Computed properties of Cu3FeSi4 (R3)

This crystal was derived from Mn3FeSi4 (R3; itself made from MnSi by substitution) by replacing Mn by Cu.

We optimised the atoms and lattice with plane-wave PBE in VASP, keeping the symmetry. For comparison we relaxed it with the machine-learned potential PET-OMat-S.

Computing times, on virtual CPUs of a shared server
Method | k-points | One run
PBE (VASP) | 8×8×8 | 2.3 min on 1 CPU
PET-OMat-S | n/a | under 1 s on 1 CPU
One run is the wall time to compute the 8-atom cell from scratch, at fixed geometry with those k-points, plus any analysis of its bands, orbitals and charges, which differs between methods.

The density of states is a broadened average over interpolated bands, and can be 20% or more from the value at the Fermi level itself. The properties listed below are for a state with no moment on Fe.

The crystal is trigonal (R3). Its primitive cell in extended XYZ format, in Å:
8
Lattice="2.5258 1.95 3.3775 2.5258 -3.9 0 2.5258 1.95 -3.3775" pbc="T T T"
Si 4.181 -1.767 1.618
Si 4.181 2.285 0.721
Si 4.181 -0.518 -2.339
Si 2.54 0 0
Cu 3.435 1.721 -1.524
Cu 3.435 -2.18 -0.729
Cu 3.435 0.459 2.253
Fe 4.921 0 0

Property | PBE | PET-OMat-S
Formation energy (eV/atom) | 0.052 | 0.053
Volume per atom (Å³) | 12.48 | 12.44
Density of states at E_F (states/eV per atom) | 0.45 | n/a

It has no band gap in PBE, and the states at the Fermi level are mainly Fe d and Cu d.

At 0 K, PET-OMat-S finds almost no stiffness against one strain. In PBE it is unstable against its elements.